Relaxed structures: ZrNb3CN3

One point defect at a time was put into ZrNb3CN3: C vacancy; C-on-N antisite (site 1 of 3). The perfect cell has 32 atoms. Its lattice was held, and the atoms relaxed.

ZrNb3CN3 (P3m1), relaxed in r2SCAN+D3(BJ):
{"group": "P3m1", "cell": {"a": 3.041, "c": 10.972}, "sites": [["C", "1a", 0, 0, 0.0007], ["N", "1a", 0, 0, 0.252], ["N", "1a", 0, 0, 0.4945], ["N", "1a", 0, 0, 0.7529], ["Nb", "1b", "1/3", "2/3", 0.1213], ["Nb", "1c", "2/3", "1/3", 0.374], ["Nb", "1c", "2/3", "1/3", 0.8778], ["Zr", "1b", "1/3", "2/3", 0.6268]]}

A neutral C vacancy in ZrNb3CN3 (P3m1), 32-atom cell, relaxed in r2SCAN:
{"group": "P3m1", "cell": {"a": 6.104, "c": 11.011}, "sites": [["C", "3d", 0.001, 0.5005, 0.9996], ["N", "1a", 0, 0, 0.2402], ["N", "1a", 0, 0, 0.5059], ["N", "1a", 0, 0, 0.7527], ["N", "3d", 0.0002, 0.5001, 0.5056], ["N", "3d", 0.5005, 0.001, 0.2473], ["N", "3d", 0.5006, 0.0011, 0.7482], ["Nb", "1b", "1/3", "2/3", 0.1196], ["Nb", "1b", "1/3", "2/3", 0.625], ["Nb", "1c", "2/3", "1/3", 0.8813], ["Nb", "3d", 0.1692, 0.3383, 0.8776], ["Nb", "3d", 0.3331, 0.1665, 0.6268], ["Nb", "3d", 0.339, 0.1695, 0.123], ["Zr", "1c", "2/3", "1/3", 0.3752], ["Zr", "3d", 0.1659, 0.3317, 0.3722]]}

A neutral C vacancy in ZrNb3CN3 (P3m1), 32-atom cell, relaxed in PBEsol:
{"group": "P3m1", "cell": {"a": 6.069, "c": 10.904}, "sites": [["C", "3d", 0.001, 0.5005, 0.9994], ["N", "1a", 0, 0, 0.2397], ["N", "1a", 0, 0, 0.5064], ["N", "1a", 0, 0, 0.7532], ["N", "3d", 0.0001, 0.5, 0.5059], ["N", "3d", 0.5004, 0.0007, 0.7483], ["N", "3d", 0.5007, 0.0013, 0.247], ["Nb", "1b", "1/3", "2/3", 0.1199], ["Nb", "1b", "1/3", "2/3", 0.625], ["Nb", "1c", "2/3", "1/3", 0.8807], ["Nb", "3d", 0.1689, 0.3378, 0.877], ["Nb", "3d", 0.333, 0.1665, 0.6271], ["Nb", "3d", 0.3385, 0.1692, 0.1232], ["Zr", "1c", "2/3", "1/3", 0.3753], ["Zr", "3d", 0.166, 0.3319, 0.3723]]}

A neutral C vacancy in ZrNb3CN3 (P3m1), 32-atom cell, relaxed in r2SCAN+D3(BJ):
{"group": "P3m1", "cell": {"a": 6.081, "c": 10.972}, "sites": [["C", "3d", 0.3344, 0.1672, 0.9995], ["N", "1b", "1/3", "2/3", 0.2403], ["N", "1b", "1/3", "2/3", 0.5059], ["N", "1b", "1/3", "2/3", 0.7527], ["N", "3d", 0.3323, 0.1661, 0.2472], ["N", "3d", 0.3323, 0.1661, 0.7484], ["N", "3d", 0.3335, 0.1668, 0.5055], ["Nb", "1a", 0, 0, 0.881], ["Nb", "1c", "2/3", "1/3", 0.1198], ["Nb", "1c", "2/3", "1/3", 0.6251], ["Nb", "3d", 0.1641, 0.3281, 0.1228], ["Nb", "3d", 0.1668, 0.3336, 0.6269], ["Nb", "3d", 0.5022, 0.0044, 0.8777], ["Zr", "1a", 0, 0, 0.3751], ["Zr", "3d", 0.0016, 0.5008, 0.3723]]}

A neutral C-on-N antisite (site 1 of 3) in ZrNb3CN3 (P3m1), 32-atom cell, relaxed in r2SCAN:
{"group": "P3m1", "cell": {"a": 6.104, "c": 11.011}, "sites": [["C", "1a", 0, 0, 0.0002], ["C", "1a", 0, 0, 0.7484], ["C", "3d", 0.5006, 0.0012, 0.9998], ["N", "1a", 0, 0, 0.2474], ["N", "1a", 0, 0, 0.5041], ["N", "3d", 0.0005, 0.5002, 0.748], ["N", "3d", 0.0018, 0.5009, 0.5048], ["N", "3d", 0.5002, 0.0003, 0.2475], ["Nb", "1b", "1/3", "2/3", 0.1214], ["Nb", "1b", "1/3", "2/3", 0.6252], ["Nb", "1c", "2/3", "1/3", 0.8791], ["Nb", "3d", 0.1663, 0.3326, 0.8773], ["Nb", "3d", 0.3322, 0.1661, 0.6271], ["Nb", "3d", 0.3337, 0.1669, 0.1218], ["Zr", "1c", "2/3", "1/3", 0.3747], ["Zr", "3d", 0.1668, 0.3335, 0.3735]]}

A neutral C-on-N antisite (site 1 of 3) in ZrNb3CN3 (P3m1), 32-atom cell, relaxed in PBEsol:
{"group": "P3m1", "cell": {"a": 6.069, "c": 10.904}, "sites": [["C", "1a", 0, 0, 0.7487], ["C", "1a", 0, 0, 0.9998], ["C", "3d", 0.5006, 0.0011, 0.9996], ["N", "1a", 0, 0, 0.247], ["N", "1a", 0, 0, 0.5045], ["N", "3d", 0.0004, 0.5002, 0.7481], ["N", "3d", 0.0017, 0.5008, 0.5052], ["N", "3d", 0.5001, 0.0003, 0.2471], ["Nb", "1b", "1/3", "2/3", 0.122], ["Nb", "1b", "1/3", "2/3", 0.6255], ["Nb", "1c", "2/3", "1/3", 0.8783], ["Nb", "3d", 0.1666, 0.3332, 0.8769], ["Nb", "3d", 0.3326, 0.1663, 0.627], ["Nb", "3d", 0.3336, 0.1668, 0.1221], ["Zr", "1c", "2/3", "1/3", 0.3746], ["Zr", "3d", 0.1667, 0.3335, 0.3737]]}

A neutral C-on-N antisite (site 1 of 3) in ZrNb3CN3 (P3m1), 32-atom cell, relaxed in r2SCAN+D3(BJ):
{"group": "P3m1", "cell": {"a": 6.081, "c": 10.972}, "sites": [["C", "1b", "1/3", "2/3", 0.0001], ["C", "1b", "1/3", "2/3", 0.7485], ["C", "3d", 0.3321, 0.1661, 0.9997], ["N", "1b", "1/3", "2/3", 0.2474], ["N", "1b", "1/3", "2/3", 0.5041], ["N", "3d", 0.333, 0.1665, 0.2475], ["N", "3d", 0.3338, 0.1669, 0.7481], ["N", "3d", 0.3351, 0.1675, 0.5048], ["Nb", "1a", 0, 0, 0.8789], ["Nb", "1c", "2/3", "1/3", 0.1215], ["Nb", "1c", "2/3", "1/3", 0.6253], ["Nb", "3d", 0.0007, 0.5003, 0.8772], ["Nb", "3d", 0.1665, 0.333, 0.1218], ["Nb", "3d", 0.1672, 0.3344, 0.6271], ["Zr", "1a", 0, 0, 0.3747], ["Zr", "3d", 0.5001, 0.0002, 0.3736]]}
